Relaxed structures: RuIr3O8

The amount of F in RuIr3O8 was varied, by putting it in place of one O atom (site 1 of 3) in cells of 24 and 12 atoms. In each cell the atoms and the lattice relaxed.

RuIr3O8 (Cmmm), relaxed in PBEsol (VASP):
{"group": "Cmmm", "cell": {"a": 6.333, "b": 6.335, "c": 6.298}, "sites": [["Ir", "2d", 0, 0, 0.5], ["Ir", "4l", 0, 0.5, 0.2493], ["O", "4g", 0.1938, 0.5, 0], ["O", "4h", 0.1913, 0.5, 0.5], ["O", "8n", 0, 0.1908, 0.2479], ["Ru", "2a", 0, 0, 0]]}

F substituting for O (site 1 of 3) in RuIr3O8 (Cmmm), 6.25% F, relaxed in PBEsol (VASP):
{"group": "Imm2", "cell": {"a": 6.33, "b": 12.622, "c": 6.392}, "sites": [["F", "2b", 0, 0.5, 0.6993], ["Ir", "4d", 0, 0.1235, 0.4982], ["Ir", "4d", 0, 0.2506, 0.9971], ["Ir", "4d", 0, 0.3713, 0.495], ["O", "2a", 0, 0, 0.3032], ["O", "2a", 0, 0, 0.6919], ["O", "2b", 0, 0.5, 0.3147], ["O", "4d", 0, 0.2486, 0.689], ["O", "4d", 0, 0.2486, 0.3055], ["O", "8e", 0.1905, 0.3772, 0.0024], ["O", "8e", 0.1906, 0.1248, 0.9979], ["Ru", "2a", 0, 0, 0.9976], ["Ru", "2b", 0, 0.5, 0.0228]]}

F substituting for O (site 1 of 3) in RuIr3O8 (Cmmm), 12.5% F, relaxed in PBEsol (VASP):
12
Lattice="3.164 -3.2294 0 3.164 3.2294 0 0 0 6.3173" pbc="T T T"
Ru 3.164 -3.097 0
O 3.164 -1.222 0
F 3.164 1.276 0
O 1.207 0 1.564
Ir 3.164 -0.044 1.61
O 5.121 0 1.564
O 3.164 -1.271 3.159
O 3.164 1.208 3.159
Ir 3.164 3.195 3.159
Ir 3.164 -0.044 4.707
O 1.207 0 4.754
O 5.121 0 4.754
